Computed properties of Ti3TaCo4Al4 (Pmm2)

The starting structure is that of TiAl2 (Cmmm), with 1/4 of the Ti replaced by Ta and 1/2 of the Al replaced by Co in one ordered arrangement.

How was it computed?
The geometry is from r2SCAN (our DFT code, 500 eV cutoff) under symmetry constraints. Values from PBEsol (our DFT code) follow a separate relaxation.

Computing times, on virtual CPUs of a shared AMD EPYC server
Method | k-points | One run
r2SCAN (our DFT code) | 9×9×3 | 1.9 min on 1 CPU
r2SCAN (VASP) | 9×9×3 | not given
PBEsol (our DFT code) | 9×9×3 | 76 s on 1 CPU
OFR2 (VASP) | 9×9×3 | not given
r2SCAN (our DFT code, second run) | 9×9×3 | 78 s on 1 CPU
One run is the wall time to compute the 12-atom cell from scratch, at fixed geometry with those k-points, plus any analysis of its bands, orbitals and charges, which differs between methods.

The properties listed below are for a state with no moment on Co. The density of states is a broadened average over interpolated bands, and can be 20% or more from the value at the Fermi level itself. The k-mesh alone can make changes of about 3% in the density of states, so its trend here is hardly resolved.

Where are the atoms?
data_Ti3TaCo4Al4
_symmetry_space_group_name_H-M 'Pmm2'
_symmetry_Int_Tables_number 25
_cell_length_a 3.667
_cell_length_b 3.728
_cell_length_c 11.962
_cell_angle_alpha 90
_cell_angle_beta 90
_cell_angle_gamma 90
loop_
_atom_site_label
_atom_site_fract_x
_atom_site_fract_y
_atom_site_fract_z
Al1 0 0.5 0.0074
Al2 0.5 0.5 0.8324
Al3 0 0 0.5043
Al4 0 0.5 0.3351
Ti1 0.5 0 0.3387
Ti2 0.5 0 0.6602
Ti3 0 0 0.1622
Co1 0.5 0 0.9976
Co2 0.5 0.5 0.1626
Co3 0.5 0.5 0.4962
Co4 0 0.5 0.6627
Ta1 0 0 0.8406

What does the calculation predict?
Property | r2SCAN | PBEsol
Formation energy (eV/atom) | −0.206 | −0.281
Volume per atom (Å³) | 13.63 | 13.45
Density of states within 0.4 eV of E_F (states/eV per atom) | 0.92 | 1.01

It has no band gap in r2SCAN, and the states at the Fermi level are mainly Co d and Ti d. The force field EAM disagrees on the volume per atom, giving 14.95 Å³. The hybrid HSE06 in our DFT code has no result, as it relaxes the parent to another structure. The hybrid HSEsol+SOC in our DFT code has no result, as it relaxes the parent to another structure.

What is known of its stability?
At 0 K, PBEsol finds no imaginary vibration at the zone centre, though the machine-learned potential PET-OMat-S finds it unstable, with imaginary vibration in a supercell of 48 atoms (down to 40i cm⁻¹).